Monoclinic Na2LiCoF6 from first principles

The starting structure is that of Na2LiAlF6 (P21/c), with Al replaced by Co.

VASP relaxed the atoms and the lattice in PBE+U, with PBE PAW potentials (Li_sv, F, Na_pv, Co), a 520 eV cutoff, Gaussian smearing of 0.05 eV, U = 3.32 eV on Co d and 5×4×3 k-points along the computed cell's own vectors. r2SCAN was run once at that geometry, with no U, from the same starting spins. The spins are collinear and spin–orbit coupling is left out, so no moment has an orbital part. An atom's moment is the part within a sphere round it, so the atoms' moments needn't add up to the cell's. In a test, such moments on V to Ni lay typically 0.2 to 0.4 μB from measured ordered moments. In a test, a search of spin orders like the one below ended with antiparallel spins for three in four known antiferromagnets, and with parallel ones for seven in eight ferromagnets.

Computing times, on virtual CPUs of a shared server
Method | k-points | Work | Runs | Total CPU time
PBE+U (VASP) | 5×4×3 | 1 cell of 20 atoms, relaxed | 15 | 12 h
r2SCAN (VASP) | 5×4×3 | 1 cell of 20 atoms, fixed geometry | 1 | 75 min
A total includes any relaxation, mostly from another method's geometry, and further runs for band edges, spin states, other properties or references, whose cells and meshes can differ.

The PBE+U formation energy is against the pure elements, each relaxed by the same method but with no U on Co. It includes the fitted corrections of Wang et al. (2021) that the Materials Project uses: −0.462 eV for each F and −1.638 eV for each Co. In a test on known compounds, such values lay typically 0.05 eV per atom from measured enthalpies, and over 0.18 in one case of ten. It doesn't show whether the crystal is stable against other compounds.

The crystal is monoclinic (P21/c). Its 20-atom cell in JSON:
{"lattice_angstrom": [[5.4016, 0.0, 0.0197], [0.0, 5.5284, 0.0], [-5.3587, 0.0, 7.6987]], "species": ["Li", "Li", "F", "F", "F", "F", "F", "F", "F", "F", "F", "F", "F", "F", "Na", "Na", "Na", "Na", "Co", "Co"], "fractional": [[0.0, 0.0, 0.5], [0.0, 0.5, 0.0], [0.3465, 0.0297, 0.7555], [0.3465, 0.4703, 0.2555], [0.6535, 0.9703, 0.2445], [0.6535, 0.5297, 0.7445], [0.1613, 0.1986, 0.9538], [0.7331, 0.2189, 0.5497], [0.8387, 0.8014, 0.0462], [0.1613, 0.3014, 0.4538], [0.8387, 0.6986, 0.5462], [0.2669, 0.7811, 0.4503], [0.7331, 0.2811, 0.0497], [0.2669, 0.7189, 0.9503], [0.7652, 0.9471, 0.7547], [0.2348, 0.0529, 0.2453], [0.7652, 0.5529, 0.2547], [0.2348, 0.4471, 0.7453], [0.5, 0.0, 0.0], [0.5, 0.5, 0.5]]}

Spin moments in μB, in the same order of atoms:
PBE+U: 0.00 0.00 0.09 −0.09 0.09 −0.09 0.09 −0.14 0.09 −0.09 −0.09 −0.14 0.14 0.14 0.00 0.00 0.00 0.00 3.26 −3.26
r2SCAN: 0.00 0.00 0.10 −0.10 0.10 −0.10 0.10 −0.15 0.10 −0.10 −0.10 −0.15 0.15 0.15 0.00 0.00 0.00 0.00 3.24 −3.24

Net spin moment of the 20-atom cell: PBE+U gives 0.00 μB, r2SCAN gives 0.00 μB
Formation energy: PBE+U gives −2.766 eV/atom
Volume: PBE+U gives 11.52 Å³ per atom

In PBE+U the state given has antiparallel spins that cancel, and a gap at the computed k-points. Its spins started with sizes of 4 μB on Co. The crystal was first relaxed from a start with parallel spins, and one other pattern of signs was then tried at that geometry. That lay 1 meV per atom of Co below the first state, so it was relaxed in its turn and is the one given. The first had parallel spins, with a net moment of 8.00 μB for this cell. So small a difference leaves the true order open. The same was done from low starting moments on Co, which ended 25 meV per atom higher, with no moment on Co. The relaxation kept the symmetry of the atoms and their starting spins. Any distortions of under 0.02 Å were then averaged out.